Magnetic moments of HgCoO2 (Pna21)

The starting structure is that of AgGaO2 (Pna21), with Ga replaced by Co, and Ag replaced by Hg.

VASP relaxed the atoms and the lattice in PBE+U, with PBE PAW potentials (O, Co, Hg), a 520 eV cutoff, Gaussian smearing of 0.05 eV, U = 3.32 eV on Co d and 4×3×4 k-points along the computed cell's own vectors. r2SCAN was run once at that geometry, with no U, from the same starting spins. The spins are collinear and spin–orbit coupling is left out, so no moment has an orbital part. An atom's moment is the part within a sphere round it, so the atoms' moments needn't add up to the cell's. In a test, such moments on V to Ni lay typically 0.2 to 0.4 μB from measured ordered moments. In a test, a search of spin orders like the one below ended with antiparallel spins for three in four known antiferromagnets, and with parallel ones for seven in eight ferromagnets.

Computing times, on virtual CPUs of a shared server
Method | k-points | Work | Runs | Total CPU time
PBE+U (VASP) | 4×3×4 | 1 cell of 16 atoms, relaxed | 9 | 2.1 h
r2SCAN (VASP) | 4×3×4 | 1 cell of 16 atoms, fixed geometry | 1 | 42 min
A total includes any relaxation, mostly from another method's geometry, and further runs for band edges, spin states, other properties or references, whose cells and meshes can differ.

In a metal, r2SCAN tends to overstate moments. The PBE+U formation energy is against the pure elements, each relaxed by the same method but with no U on Co. It includes the fitted corrections of Wang et al. (2021) that the Materials Project uses: −0.687 eV for each O and −1.638 eV for each Co. In a test on known compounds, such values lay typically 0.05 eV per atom from measured enthalpies, and over 0.18 in one case of ten. It doesn't show whether the crystal is stable against other compounds.

The crystal is orthorhombic (Pna21). Its 16-atom cell in extended XYZ format, in Å:
16
Lattice="5.9342 0 0 0 7.1365 0 0 0 5.6623" pbc="T T T"
O 0.63 4.66 2.319
O 5.304 2.476 5.15
O 2.337 1.092 5.15
O 3.597 6.045 2.319
O 0.329 0.692 1.961
O 5.605 6.444 4.792
O 2.638 4.26 4.792
O 3.296 2.876 1.961
Co 3.406 2.674 5.661
Co 2.528 4.463 2.83
Co 5.495 6.242 2.83
Co 0.439 0.894 5.661
Hg 5.511 2.678 2.791
Hg 0.423 4.458 5.623
Hg 3.39 6.246 5.623
Hg 2.544 0.89 2.791

Spin moments in μB, in the same order of atoms:
PBE+U: 0.00 0.00 0.00 0.00 0.02 −0.02 0.02 −0.02 2.64 −2.64 2.64 −2.64 0.00 0.00 0.00 0.00
r2SCAN: 0.00 0.00 0.00 0.00 0.02 −0.02 0.02 −0.02 2.62 −2.62 2.62 −2.62 0.00 0.00 0.00 0.00

Property | Method and value
Net spin moment of the 16-atom cell | PBE+U gives 0.00 μB, r2SCAN gives 0.00 μB
Formation energy | PBE+U gives −0.907 eV/atom
Volume | PBE+U gives 14.99 Å³ per atom

In PBE+U the state given has antiparallel spins that cancel, and no gap or one of under 0.1 eV. Its spins started with sizes of 4 μB on Co. The crystal was first relaxed from a start with parallel spins, and two other patterns of signs were then tried at that geometry. The lower lay 40 meV per atom of Co below the first state, so it was relaxed in its turn and is the one given. The first had parallel spins, with a net moment of 11.94 μB for this cell. An order that wasn't tried may lie lower. The relaxation kept the symmetry of the atoms and their starting spins. Any distortions of under 0.02 Å were then averaged out.